Relaxed structures: ScN

In ScN, one Sc atom in 16 was replaced by Zr, In or Sn. All runs used one cell of 32 atoms, in which the atoms and the lattice relaxed.

Zr substituting for Sc in ScN (Fm-3m), 1 in 16, relaxed in PBEsol (VASP):
{"group": "Im-3m", "cell": {"a": 8.953}, "sites": [["N", "8c", 0.25, 0.25, 0.25], ["N", "12d", 0, 0.25, 0.5], ["N", "12e", 0, 0, 0.2484], ["Sc", "6b", 0, 0, 0.5], ["Sc", "24h", 0, 0.2512, 0.2512], ["Zr", "2a", 0, 0, 0]]}

In substituting for Sc in ScN (Fm-3m), 1 in 16, relaxed in PBEsol (VASP):
{"group": "Im-3m", "cell": {"a": 8.97}, "sites": [["In", "2a", 0, 0, 0], ["N", "8c", 0.25, 0.25, 0.25], ["N", "12d", 0, 0.25, 0.5], ["N", "12e", 0, 0, 0.2569], ["Sc", "6b", 0, 0, 0.5], ["Sc", "24h", 0, 0.2505, 0.2505]]}

Sn substituting for Sc in ScN (Fm-3m), 1 in 16, relaxed in PBEsol (VASP):
{"group": "Im-3m", "cell": {"a": 8.954}, "sites": [["N", "8c", 0.25, 0.25, 0.25], ["N", "12d", 0, 0.25, 0.5], ["N", "12e", 0, 0, 0.2502], ["Sc", "6b", 0, 0, 0.5], ["Sc", "24h", 0, 0.2513, 0.2513], ["Sn", "2a", 0, 0, 0]]}
